Relaxed structures: PdFeCl4

One point defect at a time was put into PdFeCl4: Cl vacancy; Pd vacancy; Fe-on-Pd antisite. The perfect cell has 24 atoms. Its lattice was held, and the atoms relaxed.

PdFeCl4 (I-4), spin-polarized, relaxed in r2SCAN:
{"group": "I-4", "cell": {"a": 6.971, "c": 6.41}, "sites": [["Cl", "8g", 0.1557, 0.8023, 0.782], ["Fe", "2a", 0, 0, 0], ["Pd", "2d", 0, 0.5, 0.75]]}

PdFeCl4 (I-4), spin-polarized, relaxed in PBEsol:
{"group": "I-4", "cell": {"a": 7.064, "c": 6.178}, "sites": [["Cl", "8g", 0.1408, 0.7975, 0.7784], ["Fe", "2a", 0, 0, 0], ["Pd", "2d", 0, 0.5, 0.75]]}

A neutral Cl vacancy in PdFeCl4 (I-4), 24-atom cell, spin-polarized, relaxed in r2SCAN:
23
Lattice="0 -6.971 6.4097 -6.971 0 6.4097 0 -6.971 -6.4097" pbc="T T T"
Cl -1.49 -7.902 -1.58
Pd -0.165 -3.099 -1.642
Pd -0.285 -9.885 -0.905
Fe -0.093 -6.902 -0.153
Cl -5.518 -8.173 1.219
Cl -2.311 -9.454 1.495
Cl -2.25 -2.448 1.562
Pd -3.336 -7.28 1.659
Cl -1.166 -6.272 1.686
Cl -1.315 -12.972 1.825
Cl -4.397 -5.208 2.168
Fe -2.77 -11.307 2.649
Fe -3.435 -3.474 3.17
Cl -5.017 -2.155 4.057
Cl -2.11 -4.302 4.734
Cl -2.38 -11.034 4.822
Cl -1.065 -7.834 4.929
Cl -6.105 -5.22 5.179
Cl -5.955 -11.886 5.627
Fe -6.871 -13.732 6.506
Cl -5.499 -8.504 6.649
Pd -3.541 -7.4 8.105
Cl -4.711 -5.329 8.529

A neutral Cl vacancy in PdFeCl4 (I-4), 24-atom cell, spin-polarized, relaxed in PBEsol:
23
Lattice="0 -7.0642 6.1784 -7.0642 0 6.1784 0 -7.0642 -6.1784" pbc="T T T"
Cl -1.405 -8.106 -1.717
Pd -0.05 -3.191 -1.554
Pd -0.195 -9.929 -0.854
Fe -0.181 -7.089 -0.199
Fe -6.905 -6.738 0.172
Cl -2.62 -9.609 1.191
Cl -5.657 -8.145 1.384
Cl -2.615 -2.353 1.415
Cl -1.508 -13.173 1.593
Pd -3.452 -7.436 1.629
Cl -1.306 -6.536 1.613
Cl -4.337 -5.372 2.272
Fe -2.873 -11.44 2.4
Fe -3.408 -3.552 3.099
Cl -4.906 -2.458 4.326
Cl -1.803 -4.351 4.367
Cl -2.269 -11.026 4.486
Cl -0.73 -7.989 4.733
Cl -6.327 -5.362 4.98
Cl -5.99 -11.894 5.671
Cl -5.626 -8.533 6.56
Pd -3.754 -7.364 7.685
Cl -4.828 -5.359 8.254

A neutral Pd vacancy in PdFeCl4 (I-4), 24-atom cell, spin-polarized, relaxed in r2SCAN:
{"group": "I-4", "cell": {"a": 9.858, "c": 12.819}, "sites": [["Cl", "8g", 0.0691, 0.2489, 0.9787], ["Cl", "8g", 0.0704, 0.7267, 0.7373], ["Cl", "8g", 0.0765, 0.2264, 0.4824], ["Cl", "8g", 0.0787, 0.7287, 0.2308], ["Fe", "8g", 0.2418, 0.2535, 0.8777], ["Pd", "2b", 0, 0, 0.5], ["Pd", "2c", 0, 0.5, 0.25], ["Pd", "2d", 0, 0.5, 0.75]]}

A neutral Pd vacancy in PdFeCl4 (I-4), 24-atom cell, spin-polarized, relaxed in PBEsol:
{"group": "I-4", "cell": {"a": 9.99, "c": 12.357}, "sites": [["Cl", "8g", 0.0718, 0.7198, 0.7412], ["Cl", "8g", 0.0758, 0.2181, 0.4839], ["Cl", "8g", 0.0805, 0.2352, 0.981], ["Cl", "8g", 0.0857, 0.7161, 0.2344], ["Fe", "8g", 0.2425, 0.7468, 0.6242], ["Pd", "2b", 0, 0, 0.5], ["Pd", "2c", 0, 0.5, 0.25], ["Pd", "2d", 0, 0.5, 0.75]]}

A neutral Fe-on-Pd antisite in PdFeCl4 (I-4), 24-atom cell, spin-polarized, relaxed in r2SCAN:
{"group": "I-4", "cell": {"a": 9.858, "c": 12.819}, "sites": [["Cl", "8g", 0.0636, 0.2288, 0.977], ["Cl", "8g", 0.0711, 0.7291, 0.735], ["Cl", "8g", 0.0716, 0.7288, 0.2366], ["Cl", "8g", 0.0775, 0.2264, 0.4879], ["Fe", "2a", 0, 0, 0], ["Fe", "8g", 0.2482, 0.25, 0.3721], ["Pd", "2b", 0, 0, 0.5], ["Pd", "2c", 0, 0.5, 0.25], ["Pd", "2d", 0, 0.5, 0.75]]}

A neutral Fe-on-Pd antisite in PdFeCl4 (I-4), 24-atom cell, spin-polarized, relaxed in PBEsol:
{"group": "I-4", "cell": {"a": 9.99, "c": 12.357}, "sites": [["Cl", "8g", 0.0594, 0.2203, 0.9692], ["Cl", "8g", 0.0732, 0.7207, 0.2363], ["Cl", "8g", 0.0798, 0.7187, 0.7345], ["Cl", "8g", 0.0881, 0.217, 0.4907], ["Fe", "2a", 0, 0, 0], ["Fe", "8g", 0.2465, 0.7504, 0.127], ["Pd", "2b", 0, 0, 0.5], ["Pd", "2c", 0, 0.5, 0.25], ["Pd", "2d", 0, 0.5, 0.75]]}
